Relaxed structures: In3GaN4

Biaxial strain was applied to In3GaN4 in the (10-10) plane. Positive strain is tensile. The atoms and the rest of the lattice relaxed, so that the only stress is the imposed one.

In3GaN4 (P63mc), relaxed in LDA (VASP):
{"group": "P6_3mc", "cell": {"a": 6.832, "c": 5.542}, "sites": [["Ga", "2b", "1/3", "2/3", 0.9994], ["In", "6c", 0.1695, 0.3389, 0.4985], ["N", "2b", "1/3", "2/3", 0.3468], ["N", "6c", 0.177, 0.354, 0.8861]]}

In3GaN4 (P63mc), -1% biaxial strain in the (10-10) plane, relaxed in LDA (VASP):
{"group": "Cmc2_1", "cell": {"a": 6.764, "b": 11.937, "c": 5.487}, "sites": [["Ga", "4a", 0, 0.3336, 0.0013], ["In", "4a", 0, 0.1705, 0.5026], ["In", "8b", 0.2465, 0.4158, 0.5027], ["N", "4a", 0, 0.1785, 0.1128], ["N", "4a", 0, 0.333, 0.6521], ["N", "8b", 0.2351, 0.4124, 0.1129]]}

In3GaN4 (P63mc), +1% biaxial strain in the (10-10) plane, relaxed in LDA (VASP):
{"group": "Cmc2_1", "cell": {"a": 6.9, "b": 11.733, "c": 5.597}, "sites": [["Ga", "4a", 0, 0.3331, 0.5], ["In", "4a", 0, 0.1686, 0.9994], ["In", "8b", 0.2452, 0.4148, 0.9995], ["N", "4a", 0, 0.1755, 0.3852], ["N", "4a", 0, 0.3338, 0.8458], ["N", "8b", 0.2341, 0.4106, 0.3852]]}

In3GaN4 (P63mc), +2% biaxial strain in the (10-10) plane, relaxed in LDA (VASP):
{"group": "Cmc2_1", "cell": {"a": 6.969, "b": 11.633, "c": 5.653}, "sites": [["Ga", "4a", 0, 0.3329, 0.5005], ["In", "4a", 0, 0.1677, 0.0003], ["In", "8b", 0.2446, 0.4143, 0.0005], ["N", "4a", 0, 0.1741, 0.3844], ["N", "4a", 0, 0.3342, 0.845], ["N", "8b", 0.2337, 0.4096, 0.3844]]}

In3GaN4 (P63mc), +2% biaxial strain in the (10-10) plane, other dimensions held, relaxed in LDA (VASP):
{"group": "Cmc2_1", "cell": {"a": 6.969, "b": 11.833, "c": 5.653}, "sites": [["Ga", "4a", 0, 0.3331, 0.5002], ["In", "4a", 0, 0.1687, 0.9993], ["In", "8b", 0.2451, 0.4148, 0.9994], ["N", "4a", 0, 0.1755, 0.3852], ["N", "4a", 0, 0.3339, 0.8461], ["N", "8b", 0.2341, 0.4105, 0.3852]]}
